Relaxed structures: Ga2O3

One point defect at a time was put into Ga2O3: O vacancy; Ga vacancy; O interstitial. The perfect cell has 40 atoms. Its lattice was held, and the atoms relaxed.

A neutral O interstitial in Ga2O3 (R-3c), 40-atom cell, relaxed in PBEsol (VASP):
{"group": "C2", "cell": {"a": 10.673, "b": 10.011, "c": 7.317, "beta": 95.03}, "sites": [["Ga", "4c", 0.1057, 0.7437, 0.8946], ["Ga", "4c", 0.1072, 0.7467, 0.3949], ["Ga", "4c", 0.1079, 0.2471, 0.8921], ["Ga", "4c", 0.1084, 0.2433, 0.3849], ["Ga", "4c", 0.1411, 0.9972, 0.6082], ["Ga", "4c", 0.1415, 0.9928, 0.0975], ["Ga", "4c", 0.1454, 0.4955, 0.1098], ["Ga", "4c", 0.1572, 0.5017, 0.6172], ["O", "2a", 0, 0.0929, 0], ["O", "2a", 0, 0.5912, 0], ["O", "2b", 0, 0.897, 0.5], ["O", "4c", 0.0018, 0.4103, 0.3992], ["O", "4c", 0.0739, 0.1719, 0.649], ["O", "4c", 0.0743, 0.8191, 0.1514], ["O", "4c", 0.0794, 0.6728, 0.6499], ["O", "4c", 0.0809, 0.3171, 0.1402], ["O", "4c", 0.1691, 0.0689, 0.3432], ["O", "4c", 0.1714, 0.9187, 0.8449], ["O", "4c", 0.1816, 0.576, 0.3508], ["O", "4c", 0.1824, 0.4202, 0.857], ["O", "4c", 0.2469, 0.3461, 0.5006], ["O", "4c", 0.2493, 0.6461, 0.003]]}
